Relaxed structures: Mn4N

Hydrostatic pressure was applied to Mn4N. The atoms and the lattice relaxed at each pressure.

Mn4N (Pm-3m), spin-polarized, relaxed in mBEEF (VASP):
{"group": "Pm-3m", "cell": {"a": 3.968}, "sites": [["Mn", "1a", 0, 0, 0], ["Mn", "3c", 0, 0.5, 0.5], ["N", "1b", 0.5, 0.5, 0.5]]}

Mn4N (Pm-3m), at 3 GPa, spin-polarized, relaxed in r2SCAN (our DFT code):
{"group": "Pm-3m", "cell": {"a": 3.95}, "sites": [["Mn", "1a", 0, 0, 0], ["Mn", "3c", 0, 0.5, 0.5], ["N", "1b", 0.5, 0.5, 0.5]]}

Mn4N (Pm-3m), at 3 GPa, spin-polarized, relaxed in PBEsol (our DFT code):
{"group": "Pm-3m", "cell": {"a": 3.671}, "sites": [["Mn", "1a", 0, 0, 0], ["Mn", "3c", 0, 0.5, 0.5], ["N", "1b", 0.5, 0.5, 0.5]]}

Mn4N (Pm-3m), at 3 GPa, spin-polarized, relaxed in AM05 (VASP) (doubtful):
{"group": "Pm-3m", "cell": {"a": 3.673}, "sites": [["Mn", "1a", 0, 0, 0], ["Mn", "3c", 0, 0.5, 0.5], ["N", "1b", 0.5, 0.5, 0.5]]}

Mn4N (Pm-3m), at 3 GPa, spin-polarized, relaxed in mBEEF (VASP):
{"group": "Pm-3m", "cell": {"a": 3.944}, "sites": [["Mn", "1a", 0, 0, 0], ["Mn", "3c", 0, 0.5, 0.5], ["N", "1b", 0.5, 0.5, 0.5]]}

Mn4N (Pm-3m), at 3 GPa, spin-polarized, relaxed in HSE03 (our DFT code):
{"group": "Pm-3m", "cell": {"a": 4.045}, "sites": [["Mn", "1a", 0, 0, 0], ["Mn", "3c", 0, 0.5, 0.5], ["N", "1b", 0.5, 0.5, 0.5]]}

Mn4N (Pm-3m), at 3 GPa, spin-polarized, relaxed in HSE06 (our DFT code):
{"group": "Pm-3m", "cell": {"a": 4.047}, "sites": [["Mn", "1a", 0, 0, 0], ["Mn", "3c", 0, 0.5, 0.5], ["N", "1b", 0.5, 0.5, 0.5]]}

Mn4N (Pm-3m), at 6 GPa, spin-polarized, relaxed in r2SCAN (our DFT code):
{"group": "Pm-3m", "cell": {"a": 3.916}, "sites": [["Mn", "1a", 0, 0, 0], ["Mn", "3c", 0, 0.5, 0.5], ["N", "1b", 0.5, 0.5, 0.5]]}

Mn4N (Pm-3m), at 6 GPa, spin-polarized, relaxed in PBEsol (our DFT code):
{"group": "Pm-3m", "cell": {"a": 3.658}, "sites": [["Mn", "1a", 0, 0, 0], ["Mn", "3c", 0, 0.5, 0.5], ["N", "1b", 0.5, 0.5, 0.5]]}

Mn4N (Pm-3m), at 6 GPa, spin-polarized, relaxed in AM05 (VASP):
{"group": "Pm-3m", "cell": {"a": 3.66}, "sites": [["Mn", "1a", 0, 0, 0], ["Mn", "3c", 0, 0.5, 0.5], ["N", "1b", 0.5, 0.5, 0.5]]}

Mn4N (Pm-3m), at 6 GPa, spin-polarized, relaxed in mBEEF (VASP):
{"group": "Pm-3m", "cell": {"a": 3.922}, "sites": [["Mn", "1a", 0, 0, 0], ["Mn", "3c", 0, 0.5, 0.5], ["N", "1b", 0.5, 0.5, 0.5]]}

Mn4N (Pm-3m), at 6 GPa, spin-polarized, relaxed in HSE03 (our DFT code):
{"group": "Pm-3m", "cell": {"a": 4.017}, "sites": [["Mn", "1a", 0, 0, 0], ["Mn", "3c", 0, 0.5, 0.5], ["N", "1b", 0.5, 0.5, 0.5]]}

Mn4N (Pm-3m), at 6 GPa, spin-polarized, relaxed in HSE06 (our DFT code):
{"group": "Pm-3m", "cell": {"a": 4.016}, "sites": [["Mn", "1a", 0, 0, 0], ["Mn", "3c", 0, 0.5, 0.5], ["N", "1b", 0.5, 0.5, 0.5]]}

Mn4N (Pm-3m), at 12 GPa, spin-polarized, relaxed in r2SCAN (our DFT code):
{"group": "Pm-3m", "cell": {"a": 3.843}, "sites": [["Mn", "1a", 0, 0, 0], ["Mn", "3c", 0, 0.5, 0.5], ["N", "1b", 0.5, 0.5, 0.5]]}

Mn4N (Pm-3m), at 12 GPa, spin-polarized, relaxed in PBEsol (our DFT code):
{"group": "Pm-3m", "cell": {"a": 3.634}, "sites": [["Mn", "1a", 0, 0, 0], ["Mn", "3c", 0, 0.5, 0.5], ["N", "1b", 0.5, 0.5, 0.5]]}

Mn4N (Pm-3m), at 12 GPa, spin-polarized, relaxed in mBEEF (VASP):
{"group": "Pm-3m", "cell": {"a": 3.876}, "sites": [["Mn", "1a", 0, 0, 0], ["Mn", "3c", 0, 0.5, 0.5], ["N", "1b", 0.5, 0.5, 0.5]]}

Mn4N (Pm-3m), at 12 GPa, spin-polarized, relaxed in HSE03 (our DFT code):
{"group": "Pm-3m", "cell": {"a": 3.952}, "sites": [["Mn", "1a", 0, 0, 0], ["Mn", "3c", 0, 0.5, 0.5], ["N", "1b", 0.5, 0.5, 0.5]]}

Mn4N (Pm-3m), at 12 GPa, spin-polarized, relaxed in HSE06 (our DFT code):
{"group": "Pm-3m", "cell": {"a": 3.952}, "sites": [["Mn", "1a", 0, 0, 0], ["Mn", "3c", 0, 0.5, 0.5], ["N", "1b", 0.5, 0.5, 0.5]]}
